Trigonal MgAl2CGe from first principles

The starting structure is that of MgAl2C2 (P-3m1), with half of the C replaced by Ge in one ordered arrangement.

PBE: plane-wave DFT (GPAW), gave the structure
PET-OMAD-S: machine-learned potential, relaxed for itself

Computing times, on virtual CPUs of a shared server
Method | k-points | One run
PBE (GPAW) | 12×12×6 | 2.9 min on 2 CPUs
r2SCAN (VASP) | 12×12×6 | not given
PET-OMAD-S | n/a | under 1 s on 1 CPU
One run is the wall time to compute the 5-atom cell from scratch, at fixed geometry with those k-points, plus any analysis of its bands, orbitals and charges, which differs between methods.

A machine-learned potential finds that this structure, once disturbed, distorts and gains at least 17 meV per atom. The density of states is a broadened average over interpolated bands, and can be 20% or more from the value at the Fermi level itself. The formation energy's elemental references include diamond-cubic C.

Method | Formation energy (eV/atom) | Volume per atom (Å³) | Bulk modulus (GPa) | Density of states at E_F (states/eV per atom)
PBE | 0.161 | 15.77 | n/a | 0.21
PET-OMAD-S | 0.124 | 15.32 | 89 | n/a

It has no band gap in PBE.

At 0 K, PET-OMAD-S finds it unstable, with imaginary vibration in a supercell of 40 atoms (down to 28i cm⁻¹). In PBE it is unstable against its elements.

The crystal is trigonal, P3m1 (No. 156), with a = 3.767 Å, c = 6.420 Å. Its sites are C 1b (1/3, 2/3, 0.279); Mg 1a (0, 0, 0.022); Al 1c (2/3, 1/3, 0.330), 1b (1/3, 2/3, 0.603); Ge 1c (2/3, 1/3, 0.767).